Relaxed structures: ZnBi

Films of ZnBi with (001) faces were cut to different thicknesses. Each has the bulk's composition, and bare surfaces. The in-plane lattice was held at the bulk's, and all atoms relaxed.

The (001) surface of ZnBi (Pbca), 4.2 Å film, relaxed in PBE (GPAW):
8
Lattice="6.5076 0 0 0 8.0886 0 0 0 15.0822" pbc="T T F"
Bi 0.876 0.439 6.357
Bi 2.378 4.483 6.357
Zn 6.393 2.781 7.239
Zn 3.369 6.825 7.239
Zn 3.139 1.263 7.843
Zn 0.115 5.308 7.843
Bi 4.13 3.605 8.725
Bi 5.632 7.65 8.725

The (001) surface of ZnBi (Pbca), 8.5 Å film, relaxed in PBE (GPAW):
16
Lattice="6.5076 0 0 0 8.0886 0 0 0 19.3204" pbc="T T F"
Bi 0.852 0.587 6.485
Bi 2.402 4.631 6.485
Zn 0.41 2.995 7.633
Zn 2.844 7.039 7.633
Bi 4.269 3.293 8.499
Bi 5.492 7.338 8.499
Zn 2.408 1.214 8.809
Zn 0.846 5.258 8.809
Zn 5.662 1.214 10.512
Zn 4.099 5.258 10.512
Bi 1.015 3.293 10.822
Bi 2.238 7.338 10.822
Zn 3.664 2.995 11.687
Zn 6.098 7.039 11.687
Bi 4.106 0.587 12.836
Bi 5.656 4.631 12.836

The (001) surface of ZnBi (Pbca), 12.7 Å film, relaxed in PBE (GPAW):
24
Lattice="6.5076 0 0 0 8.0886 0 0 0 23.5586" pbc="T T F"
Bi 0.787 0.55 6.479
Bi 2.467 4.594 6.479
Zn 0.432 2.987 7.625
Zn 2.822 7.032 7.625
Bi 4.255 3.25 8.529
Bi 5.507 7.295 8.529
Zn 2.394 1.222 8.774
Zn 0.86 5.266 8.774
Zn 6.183 0.806 10.633
Zn 3.579 4.851 10.633
Bi 1.001 3.277 10.858
Bi 2.253 7.321 10.858
Bi 4.255 0.768 12.701
Bi 5.507 4.812 12.701
Zn 2.929 3.238 12.925
Zn 0.325 7.282 12.925
Zn 5.648 2.823 14.785
Zn 4.113 6.867 14.785
Bi 1.001 0.794 15.03
Bi 2.253 4.838 15.03
Zn 3.685 1.057 15.934
Zn 6.076 5.101 15.934
Bi 4.041 3.494 17.08
Bi 5.721 7.539 17.08
